Relaxed structures: Cs2AuCl

In Cs2AuCl, every Cl atom was replaced by F, Br or I. Each began in the structure of Cs2AuCl, and the atoms and the lattice relaxed within its symmetry.

Cs2AuF (Cmcm), unstable to distortion according to a learned potential, relaxed in PBEsol:
{"group": "Cmcm", "cell": {"a": 4.609, "b": 24.651, "c": 4.628}, "sites": [["Au", "4c", 0, 0.4667, 0.25], ["Cs", "4c", 0, 0.0783, 0.25], ["Cs", "4c", 0, 0.3088, 0.25], ["F", "4c", 0, 0.196, 0.25]]}

Cs2AuF (Cmcm), unstable to distortion according to a learned potential, relaxed in HSE06:
{"group": "Cmcm", "cell": {"a": 4.789, "b": 25.077, "c": 4.798}, "sites": [["Au", "4c", 0, 0.4654, 0.75], ["Cs", "4c", 0, 0.078, 0.75], ["Cs", "4c", 0, 0.3076, 0.75], ["F", "4c", 0, 0.1959, 0.75]]}

Cs2AuBr (Cmcm), relaxed in PBEsol:
{"group": "Cmcm", "cell": {"a": 5.067, "b": 27.209, "c": 4.959}, "sites": [["Au", "4c", 0, 0.4727, 0.75], ["Br", "4c", 0, 0.1899, 0.75], ["Cs", "4c", 0, 0.0612, 0.75], ["Cs", "4c", 0, 0.3212, 0.75]]}

Cs2AuBr (Cmcm), relaxed in HSE06:
{"group": "Cmcm", "cell": {"a": 5.123, "b": 28.079, "c": 5.197}, "sites": [["Au", "4c", 0, 0.4675, 0.75], ["Br", "4c", 0, 0.1884, 0.75], ["Cs", "4c", 0, 0.0607, 0.75], ["Cs", "4c", 0, 0.3188, 0.75]]}

Cs2AuI (Cmcm), relaxed in PBEsol:
{"group": "Cmcm", "cell": {"a": 5.271, "b": 27.738, "c": 5.125}, "sites": [["Au", "4c", 0, 0.4759, 0.75], ["Cs", "4c", 0, 0.0574, 0.75], ["Cs", "4c", 0, 0.3282, 0.75], ["I", "4c", 0, 0.1907, 0.75]]}

Cs2AuI (Cmcm), relaxed in HSE06 (doubtful: it relaxed to a cell whose proportions differ from the given one's by over 8%):
{"group": "Cmcm", "cell": {"a": 5.078, "b": 28.951, "c": 5.722}, "sites": [["Au", "4c", 0, 0.4556, 0.75], ["Cs", "4c", 0, 0.0543, 0.75], ["Cs", "4c", 0, 0.3212, 0.75], ["I", "4c", 0, 0.1857, 0.75]]}

Cs2AuBr (Cmcm), held on the lattice of Cs2AuCl, relaxed in r2SCAN:
{"group": "Cmcm", "cell": {"a": 5.008, "b": 27.161, "c": 4.958}, "sites": [["Au", "4c", 0, 0.4683, 0.25], ["Br", "4c", 0, 0.1914, 0.25], ["Cs", "4c", 0, 0.0622, 0.25], ["Cs", "4c", 0, 0.3229, 0.25]]}

Cs2AuBr (Cmcm), held on the lattice of Cs2AuCl, relaxed in PBEsol:
{"group": "Cmcm", "cell": {"a": 4.936, "b": 26.741, "c": 4.851}, "sites": [["Au", "4c", 0, 0.4707, 0.75], ["Br", "4c", 0, 0.1919, 0.75], ["Cs", "4c", 0, 0.0627, 0.75], ["Cs", "4c", 0, 0.3234, 0.75]]}

Cs2AuBr (Cmcm), held on the lattice of Cs2AuCl, relaxed in HSE06:
{"group": "Cmcm", "cell": {"a": 5.031, "b": 27.526, "c": 5.044}, "sites": [["Au", "4c", 0, 0.4675, 0.25], ["Br", "4c", 0, 0.1898, 0.25], ["Cs", "4c", 0, 0.0619, 0.25], ["Cs", "4c", 0, 0.3205, 0.25]]}
